Crystal record: MgNbRuAl (F-43m)

The starting structure is a calculated one from the Open Quantum Materials Database.

r2SCAN: meta-GGA DFT (our DFT code), gave the structure
HSE06: hybrid DFT (VASP), at the r2SCAN geometry
PBEsol: plane-wave DFT (our DFT code), relaxed for itself
PET-MAD-S 1.6: machine-learned potential, relaxed for itself

Computing times, on virtual CPUs of a shared AMD EPYC server
Method | k-points | One run
r2SCAN (our DFT code) | 8×8×8 | 22 s on 1 CPU
r2SCAN (VASP) | 8×8×8 | not given
PBEsol (our DFT code) | 8×8×8 | 14 s on 1 CPU
r2SCAN+rVV10 (VASP) | 8×8×8 | not given
TASK (VASP) | 8×8×8 | not given
HISS (our DFT code) | 4×4×4 | 38 s on 1 CPU
HSE06 (VASP) | 4×4×4 | not given
HSE06 (our DFT code) | 4×4×4 | 21 s on 1 CPU
PET-MAD-S 1.6 | n/a | under 1 s on 1 CPU
PBEsol+DMFT (w2dynamics) | 10×10×10 | not given
One run is the wall time to compute the 4-atom cell from scratch, at fixed geometry with those k-points, plus any analysis of its bands, orbitals and charges, which differs between methods. Semilocal runs correct the energies, forces and stresses of HISS (our DFT code), HSE06 (VASP) and HSE06 (our DFT code) for a coarse k-mesh, and a single run's time leaves them out. DMFT's k-points and times are for primitive cells, which can have fewer atoms, and one run covers its bands and all the iterations of its loop.

The HSE06 k-mesh is coarse, which can put its gap about 0.1 eV off.

The crystal is cubic (F-43m). Its primitive cell in extended XYZ format, in Å:
4
Lattice="0 3.1398 3.1398 3.1398 0 3.1398 3.1398 3.1398 0" pbc="T T T"
Mg 0 0 0
Al 1.57 1.57 1.57
Nb 4.71 4.71 4.71
Ru 3.14 3.14 3.14

Property | r2SCAN | HSE06 | PBEsol | PET-MAD-S 1.6
Band gap (eV) | 0.51 | 0.85 | 0.32 | n/a
Formation energy (eV/atom) | −0.377 | n/a | −0.295 | −0.295
Volume per atom (Å³) | 15.48 | n/a | 15.29 | 15.51
Bulk modulus (GPa) | n/a | n/a | 164 | 156
Harmonic-mean electron mass (m_e) | 0.318 | 0.334 | 0.285 | n/a
Shear modulus (GPa) | n/a | n/a | 72 | 65
Debye temperature from elasticity (K) | n/a | n/a | 440 | 419
Highest TO phonon at Γ (cm⁻¹) | n/a | n/a | 365 | 348

In r2SCAN the gap is indirect; the conduction edge is mainly Nb d. Dynamical mean-field theory (PBEsol+DMFT in w2dynamics; U = 3 eV and J = 0.48 eV on Nb d; U = 4.7 eV and J = 0.62 eV on Ru d) describes the paramagnet at 600 K. Such results depend on U and J, and a gap is typically 0.6 eV off. The paramagnet is an insulator, whose states are 71% Nb and Ru d just below the gap and 85% just above. It has a gap of about 0.4 eV and no large unscreened d moment.

At 0 K, PBEsol finds no imaginary vibration at the zone centre.